Crystal record: SnZrWS6 (P3m1)

SnZrWS6 was modelled from SnZrMoSe6 (P3m1; itself made from SnSe2 by substitution) by replacing Mo by W, then replacing Se by S.

The geometry is from rev-vdW-DF2 (VASP, 450 eV cutoff) under symmetry constraints.

Computing times, on virtual CPUs of a shared server
Method | k-points | One run
rev-vdW-DF2 (VASP) | 9×9×2 | 2.6 min on 2 CPUs
r2SCAN+rVV10 (VASP) | 9×9×2 | 15 min on 1 CPU
One run is the wall time to compute the 9-atom cell from scratch, at fixed geometry with those k-points, plus any analysis of its bands, orbitals and charges, which differs between methods.

A machine-learned potential finds that this structure, once disturbed, distorts and gains at least 53 meV per atom. The density of states is a broadened average over interpolated bands, and can be 20% or more from the value at the Fermi level itself. The formation energy's elemental references include the S8 molecule.

The crystal is trigonal (P3m1). Its primitive cell in extended XYZ format, in Å:
9
Lattice="3.5339 0 0 -1.767 3.0605 0 0 0 17.3934" pbc="T T T"
S 1.767 1.02 4.413
S 0 2.04 1.604
S 1.767 1.02 9.992
S 0 2.04 7.216
S 1.767 1.02 15.926
S 0 2.04 13.029
Zr 0 0 11.513
W 0 0 5.815
Sn 0 0 0.065

Property | rev-vdW-DF2
Formation energy (eV/atom) | −0.888
Volume per atom (Å³) | 20.90
Density of states at E_F (states/eV per atom) | 0.23

It has no band gap in rev-vdW-DF2, and the states at the Fermi level are mainly W d.